Relaxed structures: Sc7InN8

In Sc7InN8, one N atom in 16 (site 2 of 5) was replaced by C, O or Si. All runs used one cell of 32 atoms, in which the atoms and the lattice relaxed.

Sc7InN8 (Pmmm), relaxed in r2SCAN:
{"group": "Pmmm", "cell": {"a": 3.199, "b": 4.52, "c": 12.768}, "sites": [["In", "1a", 0, 0, 0], ["N", "1e", 0, 0.5, 0], ["N", "1g", 0, 0.5, 0.5], ["N", "2r", 0, 0.5, 0.2503], ["N", "2s", 0.5, 0, 0.1315], ["N", "2s", 0.5, 0, 0.3762], ["Sc", "1c", 0, 0, 0.5], ["Sc", "2q", 0, 0, 0.2514], ["Sc", "2t", 0.5, 0.5, 0.1265], ["Sc", "2t", 0.5, 0.5, 0.3757]]}

Sc7InN8 (Pmmm), relaxed in PBEsol:
{"group": "Pmmm", "cell": {"a": 3.18, "b": 4.491, "c": 12.688}, "sites": [["In", "1a", 0, 0, 0], ["N", "1e", 0, 0.5, 0], ["N", "1g", 0, 0.5, 0.5], ["N", "2r", 0, 0.5, 0.2504], ["N", "2s", 0.5, 0, 0.1325], ["N", "2s", 0.5, 0, 0.3764], ["Sc", "1c", 0, 0, 0.5], ["Sc", "2q", 0, 0, 0.2517], ["Sc", "2t", 0.5, 0.5, 0.1267], ["Sc", "2t", 0.5, 0.5, 0.3758]]}

C substituting for N (site 2 of 5) in Sc7InN8 (Pmmm), 1 in 16, spin-polarized, relaxed in r2SCAN:
32
Lattice="-3.205 4.5299 0 -3.205 -4.5299 0 3.205 0 12.8146" pbc="T T T"
Sc -1.597 -2.265 1.592
Sc -1.608 2.265 1.592
N -4.808 0 1.671
N -1.603 0 1.671
C -3.205 -2.265 3.207
Sc -3.205 0.025 3.223
Sc 0 -0.025 3.223
N -3.205 2.265 3.209
Sc -1.595 -2.265 4.84
N -4.808 0 4.837
N -1.603 0 4.837
Sc -1.61 2.265 4.84
N 0 -2.265 6.423
Sc -3.205 -0.006 6.414
Sc 0 0.006 6.414
N 0 2.265 6.436
Sc -1.604 -2.265 8.009
N -1.603 0 8.001
N 1.603 0 8.001
Sc -1.601 2.265 8.009
N 0 -2.265 9.605
Sc -3.205 0 9.594
Sc 0 0 9.594
N 0 2.265 9.606
N -1.603 0 11.122
N 1.603 0 11.122
Sc -1.601 -2.265 11.186
Sc -1.604 2.265 11.186
In 0 -4.524 12.812
N 0 -2.265 12.783
In 0 -0.006 12.812
N 0 2.265 12.794

C substituting for N (site 2 of 5) in Sc7InN8 (Pmmm), 1 in 16, spin-polarized, relaxed in PBEsol:
32
Lattice="-3.1835 4.5052 0 -3.1835 -4.5052 0 3.1835 0 12.72" pbc="T T T"
In -3.184 -4.499 0.001
In -3.184 -0.006 0.001
Sc -1.586 -2.253 1.585
Sc -1.598 2.253 1.585
N -4.775 0 1.669
N -1.592 0 1.669
C -3.184 -2.253 3.188
Sc -3.183 0.022 3.201
Sc 0 -0.022 3.201
N -3.184 2.253 3.19
Sc -1.584 -2.253 4.801
N -4.775 0 4.808
N -1.592 0 4.808
Sc -1.6 2.253 4.801
N 0 -2.253 6.375
Sc -3.184 -0.006 6.362
Sc 0 0.006 6.362
N 0 2.253 6.387
Sc -1.593 -2.253 7.946
N -1.592 0 7.94
N 1.592 0 7.94
Sc -1.59 2.253 7.946
N 0 -2.253 9.534
Sc -3.183 0 9.518
Sc 0 0 9.518
N 0 2.253 9.534
N -1.592 0 11.028
N 1.592 0 11.028
Sc -1.59 -2.253 11.101
Sc -1.593 2.253 11.101
N 0 -2.253 12.692
N 0 2.253 12.702

O substituting for N (site 2 of 5) in Sc7InN8 (Pmmm), 1 in 16, relaxed in r2SCAN:
32
Lattice="-3.1942 4.5158 0 -3.1942 -4.5158 0 3.1942 0 12.7665" pbc="T T T"
N -3.194 -2.258 0.033
N -3.194 2.258 0.029
Sc -1.576 -2.258 1.578
Sc -1.619 2.258 1.578
N -4.791 0 1.694
N -1.597 0 1.694
O -3.194 -2.258 3.186
Sc -3.194 0.047 3.223
Sc 0 -0.047 3.223
N -3.194 2.258 3.187
Sc -1.579 -2.258 4.842
N -4.791 0 4.781
N -1.597 0 4.781
Sc -1.615 2.258 4.842
N -3.194 -2.258 6.358
Sc -3.194 -0.006 6.39
Sc 0 0.006 6.39
N -3.194 2.258 6.364
Sc -1.596 -2.258 7.972
N -1.597 0 7.969
N 1.597 0 7.969
Sc -1.598 2.258 7.972
Sc -3.194 -0.001 9.545
Sc 0 0.001 9.545
N 0 -2.258 9.578
N 0 2.258 9.578
Sc -1.597 -2.258 11.126
N -1.597 0 11.105
N 1.597 0 11.105
Sc -1.598 2.258 11.126
In 0 -4.511 12.752
In 0 -0.005 12.752

O substituting for N (site 2 of 5) in Sc7InN8 (Pmmm), 1 in 16, relaxed in PBEsol:
32
Lattice="-3.1744 4.4868 0 -3.1744 -4.4868 0 3.1744 0 12.6875" pbc="T T T"
N -3.174 -2.243 0.032
N -3.174 2.243 0.028
Sc -1.567 -2.243 1.573
Sc -1.608 2.243 1.573
N -4.762 0 1.695
N -1.587 0 1.695
O -3.174 -2.243 3.17
Sc -3.174 0.044 3.207
Sc 0 -0.044 3.207
N -3.174 2.243 3.169
Sc -1.571 -2.243 4.811
N -4.762 0 4.755
N -1.587 0 4.755
Sc -1.603 2.243 4.811
N -3.174 -2.243 6.32
N -3.174 2.243 6.325
Sc -3.174 -0.005 6.351
Sc 0 0.005 6.351
Sc -1.586 -2.243 7.92
N -1.587 0 7.917
N 1.587 0 7.917
Sc -1.588 2.243 7.92
N 0 -2.243 9.516
Sc -3.174 -0.001 9.483
Sc 0 0.001 9.483
N 0 2.243 9.516
N -1.587 0 11.023
N 1.587 0 11.023
Sc -1.587 -2.243 11.056
Sc -1.588 2.243 11.056
In -3.174 0.004 12.672
In 0 -0.004 12.672

Si substituting for N (site 2 of 5) in Sc7InN8 (Pmmm), 1 in 16, spin-polarized, relaxed in r2SCAN:
32
Lattice="-3.225 4.5875 0 -3.225 -4.5875 0 3.225 0 13.0327" pbc="T T T"
Sc -1.552 -2.294 1.429
Sc -1.673 2.294 1.429
N -4.837 0 1.634
N -1.612 0 1.634
Si -3.225 -2.294 3.267
Sc 0 -0.196 3.285
Sc -3.225 0.196 3.285
N -3.225 2.294 3.275
N -4.837 0 4.985
N -1.612 0 4.985
Sc -1.547 -2.294 5.098
Sc -1.678 2.294 5.098
N 0 -2.294 6.608
Sc -3.225 -0.032 6.561
Sc 0 0.032 6.561
N 0 2.294 6.626
Sc -1.616 -2.294 8.188
N -1.612 0 8.168
N 1.612 0 8.168
Sc -1.609 2.294 8.188
N 0 -2.294 9.771
Sc -3.225 -0.001 9.754
Sc 0 0.001 9.754
N 0 2.294 9.774
Sc -1.608 -2.294 11.321
N -1.612 0 11.292
N 1.612 0 11.292
Sc -1.617 2.294 11.321
N 0 -2.294 12.924
N 0 2.294 12.937
In 0 -4.554 12.988
In 0 -0.033 12.988

Si substituting for N (site 2 of 5) in Sc7InN8 (Pmmm), 1 in 16, spin-polarized, relaxed in PBEsol:
32
Lattice="-3.2031 4.5562 0 -3.2031 -4.5562 0 3.2031 0 12.9342" pbc="T T T"
Sc -1.533 -2.278 1.422
Sc -1.67 2.278 1.422
N -4.805 0 1.645
N -1.602 0 1.645
Si -3.203 -2.278 3.244
Sc 0 -0.196 3.268
Sc -3.203 0.196 3.268
N -3.203 2.278 3.25
N -4.805 0 4.94
N -1.602 0 4.94
Sc -1.53 -2.278 5.061
Sc -1.673 2.278 5.061
Sc -3.203 -0.033 6.511
Sc 0 0.033 6.511
N 0 -2.278 6.556
N 0 2.278 6.565
Sc -1.606 -2.278 8.124
N -1.602 0 8.101
N 1.602 0 8.101
Sc -1.597 2.278 8.124
N 0 -2.278 9.696
Sc -3.203 -0.002 9.675
Sc 0 0.002 9.675
N 0 2.278 9.697
Sc -1.596 -2.278 11.232
N -1.602 0 11.199
N 1.602 0 11.199
Sc -1.607 2.278 11.232
N 0 -2.278 12.834
N 0 2.278 12.839
In 0 -4.522 12.89
In 0 -0.035 12.89
